Relaxed structures: Sc4Hf2TlIn

Biaxial strain was applied to Sc4Hf2TlIn in the (001) plane. Positive strain is tensile. The atoms and the rest of the lattice relaxed, so that the only stress is the imposed one.

Sc4Hf2TlIn (P4/mmm), relaxed in r2SCAN:
{"group": "P4/mmm", "cell": {"a": 3.307, "c": 33.509}, "sites": [["Hf", "1c", 0.5, 0.5, 0], ["Hf", "1d", 0.5, 0.5, 0.5], ["Hf", "2h", 0.5, 0.5, 0.2507], ["In", "2h", 0.5, 0.5, 0.3754], ["Sc", "2g", 0, 0, 0.0635], ["Sc", "2g", 0, 0, 0.1873], ["Sc", "2g", 0, 0, 0.3143], ["Sc", "2g", 0, 0, 0.4366], ["Tl", "2h", 0.5, 0.5, 0.1254]]}

Sc4Hf2TlIn (P4/mmm), relaxed in PBEsol:
{"group": "P4/mmm", "cell": {"a": 3.245, "c": 33.609}, "sites": [["Hf", "1c", 0.5, 0.5, 0], ["Hf", "1d", 0.5, 0.5, 0.5], ["Hf", "2h", 0.5, 0.5, 0.2508], ["In", "2h", 0.5, 0.5, 0.3754], ["Sc", "2g", 0, 0, 0.0632], ["Sc", "2g", 0, 0, 0.1877], ["Sc", "2g", 0, 0, 0.314], ["Sc", "2g", 0, 0, 0.4369], ["Tl", "2h", 0.5, 0.5, 0.1254]]}

Sc4Hf2TlIn (P4/mmm), relaxed in HSE06:
{"group": "P4/mmm", "cell": {"a": 3.328, "c": 33.377}, "sites": [["Hf", "1c", 0.5, 0.5, 0], ["Hf", "1d", 0.5, 0.5, 0.5], ["Hf", "2h", 0.5, 0.5, 0.2507], ["In", "2h", 0.5, 0.5, 0.3754], ["Sc", "2g", 0, 0, 0.0636], ["Sc", "2g", 0, 0, 0.1873], ["Sc", "2g", 0, 0, 0.3143], ["Sc", "2g", 0, 0, 0.4366], ["Tl", "2h", 0.5, 0.5, 0.1254]]}

Sc4Hf2TlIn (P4/mmm), relaxed in HSE12s:
{"group": "P4/mmm", "cell": {"a": 3.348, "c": 33.237}, "sites": [["Hf", "1c", 0.5, 0.5, 0], ["Hf", "1d", 0.5, 0.5, 0.5], ["Hf", "2h", 0.5, 0.5, 0.2508], ["In", "2h", 0.5, 0.5, 0.3755], ["Sc", "2g", 0, 0, 0.0638], ["Sc", "2g", 0, 0, 0.1872], ["Sc", "2g", 0, 0, 0.3146], ["Sc", "2g", 0, 0, 0.4364], ["Tl", "2h", 0.5, 0.5, 0.1254]]}

Sc4Hf2TlIn (P4/mmm), -0.75% biaxial strain in the (001) plane, relaxed in r2SCAN:
{"group": "P4/mmm", "cell": {"a": 3.283, "c": 33.869}, "sites": [["Hf", "1c", 0.5, 0.5, 0], ["Hf", "1d", 0.5, 0.5, 0.5], ["Hf", "2h", 0.5, 0.5, 0.2506], ["In", "2h", 0.5, 0.5, 0.3754], ["Sc", "2g", 0, 0, 0.0635], ["Sc", "2g", 0, 0, 0.1872], ["Sc", "2g", 0, 0, 0.3142], ["Sc", "2g", 0, 0, 0.4366], ["Tl", "2h", 0.5, 0.5, 0.1254]]}

Sc4Hf2TlIn (P4/mmm), -0.75% biaxial strain in the (001) plane, relaxed in PBEsol:
{"group": "P4/mmm", "cell": {"a": 3.221, "c": 33.941}, "sites": [["Hf", "1c", 0.5, 0.5, 0], ["Hf", "1d", 0.5, 0.5, 0.5], ["Hf", "2h", 0.5, 0.5, 0.2507], ["In", "2h", 0.5, 0.5, 0.3754], ["Sc", "2g", 0, 0, 0.0631], ["Sc", "2g", 0, 0, 0.1877], ["Sc", "2g", 0, 0, 0.3139], ["Sc", "2g", 0, 0, 0.4369], ["Tl", "2h", 0.5, 0.5, 0.1254]]}

Sc4Hf2TlIn (P4/mmm), -0.75% biaxial strain in the (001) plane, relaxed in HSE06:
{"group": "P4/mmm", "cell": {"a": 3.303, "c": 33.717}, "sites": [["Hf", "1c", 0.5, 0.5, 0], ["Hf", "1d", 0.5, 0.5, 0.5], ["Hf", "2h", 0.5, 0.5, 0.2506], ["In", "2h", 0.5, 0.5, 0.3754], ["Sc", "2g", 0, 0, 0.0635], ["Sc", "2g", 0, 0, 0.1873], ["Sc", "2g", 0, 0, 0.3142], ["Sc", "2g", 0, 0, 0.4366], ["Tl", "2h", 0.5, 0.5, 0.1254]]}

Sc4Hf2TlIn (P4/mmm), -0.75% biaxial strain in the (001) plane, relaxed in HSE12s:
{"group": "P4/mmm", "cell": {"a": 3.323, "c": 33.608}, "sites": [["Hf", "1c", 0.5, 0.5, 0], ["Hf", "1d", 0.5, 0.5, 0.5], ["Hf", "2h", 0.5, 0.5, 0.2507], ["In", "2h", 0.5, 0.5, 0.3754], ["Sc", "2g", 0, 0, 0.0637], ["Sc", "2g", 0, 0, 0.1872], ["Sc", "2g", 0, 0, 0.3144], ["Sc", "2g", 0, 0, 0.4365], ["Tl", "2h", 0.5, 0.5, 0.1254]]}

Sc4Hf2TlIn (P4/mmm), +0.75% biaxial strain in the (001) plane, relaxed in r2SCAN:
{"group": "P4/mmm", "cell": {"a": 3.332, "c": 33.145}, "sites": [["Hf", "1c", 0.5, 0.5, 0], ["Hf", "1d", 0.5, 0.5, 0.5], ["Hf", "2h", 0.5, 0.5, 0.2508], ["In", "2h", 0.5, 0.5, 0.3755], ["Sc", "2g", 0, 0, 0.0636], ["Sc", "2g", 0, 0, 0.1874], ["Sc", "2g", 0, 0, 0.3144], ["Sc", "2g", 0, 0, 0.4365], ["Tl", "2h", 0.5, 0.5, 0.1255]]}

Sc4Hf2TlIn (P4/mmm), +0.75% biaxial strain in the (001) plane, relaxed in PBEsol:
{"group": "P4/mmm", "cell": {"a": 3.27, "c": 33.273}, "sites": [["Hf", "1c", 0.5, 0.5, 0], ["Hf", "1d", 0.5, 0.5, 0.5], ["Hf", "2h", 0.5, 0.5, 0.2508], ["In", "2h", 0.5, 0.5, 0.3755], ["Sc", "2g", 0, 0, 0.0632], ["Sc", "2g", 0, 0, 0.1877], ["Sc", "2g", 0, 0, 0.3141], ["Sc", "2g", 0, 0, 0.4368], ["Tl", "2h", 0.5, 0.5, 0.1255]]}

Sc4Hf2TlIn (P4/mmm), +0.75% biaxial strain in the (001) plane, relaxed in HSE06:
{"group": "P4/mmm", "cell": {"a": 3.353, "c": 33.024}, "sites": [["Hf", "1c", 0.5, 0.5, 0], ["Hf", "1d", 0.5, 0.5, 0.5], ["Hf", "2h", 0.5, 0.5, 0.2508], ["In", "2h", 0.5, 0.5, 0.3755], ["Sc", "2g", 0, 0, 0.0637], ["Sc", "2g", 0, 0, 0.1873], ["Sc", "2g", 0, 0, 0.3145], ["Sc", "2g", 0, 0, 0.4365], ["Tl", "2h", 0.5, 0.5, 0.1255]]}

Sc4Hf2TlIn (P4/mmm), +0.75% biaxial strain in the (001) plane, relaxed in HSE12s:
{"group": "P4/mmm", "cell": {"a": 3.373, "c": 32.863}, "sites": [["Hf", "1c", 0.5, 0.5, 0], ["Hf", "1d", 0.5, 0.5, 0.5], ["Hf", "2h", 0.5, 0.5, 0.2509], ["In", "2h", 0.5, 0.5, 0.3755], ["Sc", "2g", 0, 0, 0.0639], ["Sc", "2g", 0, 0, 0.1872], ["Sc", "2g", 0, 0, 0.3148], ["Sc", "2g", 0, 0, 0.4363], ["Tl", "2h", 0.5, 0.5, 0.1255]]}

Sc4Hf2TlIn (P4/mmm), +1.5% biaxial strain in the (001) plane, relaxed in r2SCAN:
{"group": "P4/mmm", "cell": {"a": 3.357, "c": 32.779}, "sites": [["Hf", "1c", 0.5, 0.5, 0], ["Hf", "1d", 0.5, 0.5, 0.5], ["Hf", "2h", 0.5, 0.5, 0.2509], ["In", "2h", 0.5, 0.5, 0.3755], ["Sc", "2g", 0, 0, 0.0637], ["Sc", "2g", 0, 0, 0.1874], ["Sc", "2g", 0, 0, 0.3146], ["Sc", "2g", 0, 0, 0.4365], ["Tl", "2h", 0.5, 0.5, 0.1255]]}

Sc4Hf2TlIn (P4/mmm), +1.5% biaxial strain in the (001) plane, relaxed in PBEsol:
{"group": "P4/mmm", "cell": {"a": 3.294, "c": 32.923}, "sites": [["Hf", "1c", 0.5, 0.5, 0], ["Hf", "1d", 0.5, 0.5, 0.5], ["Hf", "2h", 0.5, 0.5, 0.2509], ["In", "2h", 0.5, 0.5, 0.3755], ["Sc", "2g", 0, 0, 0.0633], ["Sc", "2g", 0, 0, 0.1877], ["Sc", "2g", 0, 0, 0.3142], ["Sc", "2g", 0, 0, 0.4368], ["Tl", "2h", 0.5, 0.5, 0.1255]]}

Sc4Hf2TlIn (P4/mmm), +1.5% biaxial strain in the (001) plane, relaxed in HSE06:
{"group": "P4/mmm", "cell": {"a": 3.378, "c": 32.667}, "sites": [["Hf", "1c", 0.5, 0.5, 0], ["Hf", "1d", 0.5, 0.5, 0.5], ["Hf", "2h", 0.5, 0.5, 0.2509], ["In", "2h", 0.5, 0.5, 0.3755], ["Sc", "2g", 0, 0, 0.0638], ["Sc", "2g", 0, 0, 0.1873], ["Sc", "2g", 0, 0, 0.3147], ["Sc", "2g", 0, 0, 0.4364], ["Tl", "2h", 0.5, 0.5, 0.1255]]}

Sc4Hf2TlIn (P4/mmm), +1.5% biaxial strain in the (001) plane, relaxed in HSE12s:
{"group": "P4/mmm", "cell": {"a": 3.399, "c": 32.503}, "sites": [["Hf", "1c", 0.5, 0.5, 0], ["Hf", "1d", 0.5, 0.5, 0.5], ["Hf", "2h", 0.5, 0.5, 0.2509], ["In", "2h", 0.5, 0.5, 0.3756], ["Sc", "2g", 0, 0, 0.064], ["Sc", "2g", 0, 0, 0.1872], ["Sc", "2g", 0, 0, 0.3149], ["Sc", "2g", 0, 0, 0.4363], ["Tl", "2h", 0.5, 0.5, 0.1255]]}

Sc4Hf2TlIn (P4/mmm), +1.5% biaxial strain in the (001) plane, other dimensions held, relaxed in r2SCAN:
{"group": "P4/mmm", "cell": {"a": 3.357, "c": 33.507}, "sites": [["Hf", "1c", 0.5, 0.5, 0], ["Hf", "1d", 0.5, 0.5, 0.5], ["Hf", "2h", 0.5, 0.5, 0.2508], ["In", "2h", 0.5, 0.5, 0.3755], ["Sc", "2g", 0, 0, 0.0635], ["Sc", "2g", 0, 0, 0.1875], ["Sc", "2g", 0, 0, 0.3144], ["Sc", "2g", 0, 0, 0.4366], ["Tl", "2h", 0.5, 0.5, 0.1255]]}

Sc4Hf2TlIn (P4/mmm), +1.5% biaxial strain in the (001) plane, other dimensions held, relaxed in PBEsol:
{"group": "P4/mmm", "cell": {"a": 3.294, "c": 33.609}, "sites": [["Hf", "1c", 0.5, 0.5, 0], ["Hf", "1d", 0.5, 0.5, 0.5], ["Hf", "2h", 0.5, 0.5, 0.2509], ["In", "2h", 0.5, 0.5, 0.3755], ["Sc", "2g", 0, 0, 0.0631], ["Sc", "2g", 0, 0, 0.1879], ["Sc", "2g", 0, 0, 0.3141], ["Sc", "2g", 0, 0, 0.4369], ["Tl", "2h", 0.5, 0.5, 0.1255]]}

Sc4Hf2TlIn (P4/mmm), +1.5% biaxial strain in the (001) plane, other dimensions held, relaxed in HSE06:
{"group": "P4/mmm", "cell": {"a": 3.378, "c": 33.377}, "sites": [["Hf", "1c", 0.5, 0.5, 0], ["Hf", "1d", 0.5, 0.5, 0.5], ["Hf", "2h", 0.5, 0.5, 0.2508], ["In", "2h", 0.5, 0.5, 0.3755], ["Sc", "2g", 0, 0, 0.0636], ["Sc", "2g", 0, 0, 0.1875], ["Sc", "2g", 0, 0, 0.3144], ["Sc", "2g", 0, 0, 0.4366], ["Tl", "2h", 0.5, 0.5, 0.1255]]}

Sc4Hf2TlIn (P4/mmm), +1.5% biaxial strain in the (001) plane, other dimensions held, relaxed in HSE12s:
{"group": "P4/mmm", "cell": {"a": 3.399, "c": 33.231}, "sites": [["Hf", "1c", 0.5, 0.5, 0], ["Hf", "1d", 0.5, 0.5, 0.5], ["Hf", "2h", 0.5, 0.5, 0.2509], ["In", "2h", 0.5, 0.5, 0.3755], ["Sc", "2g", 0, 0, 0.0638], ["Sc", "2g", 0, 0, 0.1874], ["Sc", "2g", 0, 0, 0.3147], ["Sc", "2g", 0, 0, 0.4365], ["Tl", "2h", 0.5, 0.5, 0.1255]]}
